Computed properties of IrRu3Pt2Ni2Si8 (Cm)

IrRu3Pt2Ni2Si8 was derived from Co2PtNiSi4 (Amm2; itself made from NiSi by substitution) by replacing Co by Ir, then replacing 75% of the Ir by Ru in an ordered pattern.

How was it computed?
The geometry is from r2SCAN (VASP, 450 eV cutoff) under symmetry constraints. Values from PBEsol (VASP) follow a separate relaxation.

Computing times, on virtual CPUs of a shared Intel Xeon server
Method | k-points | One run
r2SCAN (VASP) | 6×6×6 | 4.4 min on 16 CPUs
PBEsol (VASP) | 6×6×6 | 2.9 min on 6 CPUs
One run is the wall time to compute the 16-atom cell from scratch, at fixed geometry with those k-points, plus any analysis of its bands, orbitals and charges, which differs between methods.

The properties listed below are for a state with no moment on Ni. The density of states is a broadened average over interpolated bands, and can be 20% or more from the value at the Fermi level itself.

Where are the atoms?
The crystal is monoclinic (Cm). Its primitive cell in extended XYZ format, in Å:
16
Lattice="0 -5.9618 -0.0008 3.483 -2.9802 5.0402 -3.483 -2.9802 5.0402" pbc="T T T"
Si 0.028 -5.947 0.817
Si -0.028 -8.927 5.857
Si 1.741 -7.361 4.249
Si -1.741 -7.367 4.243
Si -0.024 -5.978 5.77
Si 0.024 -2.998 0.73
Si 1.741 -4.564 4.199
Si -1.741 -4.553 4.264
Ir 1.741 -4.446 6.643
Ru -1.741 -4.467 6.688
Ru 1.741 -7.462 6.672
Ru -1.741 -7.46 6.694
Ni -0.013 -5.966 3.42
Ni 0.013 -8.947 8.46
Pt 0.005 -5.957 8.485
Pt -0.005 -2.977 3.445

What does the calculation predict?
Formation energy (eV/atom): r2SCAN gives −0.507, PBEsol gives −0.589
Volume per atom (Å³): r2SCAN gives 13.08, PBEsol gives 12.96
Density of states within 0.4 eV of E_F (states/eV per atom): r2SCAN gives 0.38, PBEsol gives 0.42

It has no band gap in r2SCAN.

What is known of its stability?
At 0 K, the machine-learned potential PET-OMat-S finds it unstable, with imaginary vibration at the zone centre (down to 53i cm⁻¹). Its r2SCAN energy of mixing from Ir2PtNiSi4 and Ru2PtNiSi4 in the Amm2 structure is −6 meV/atom.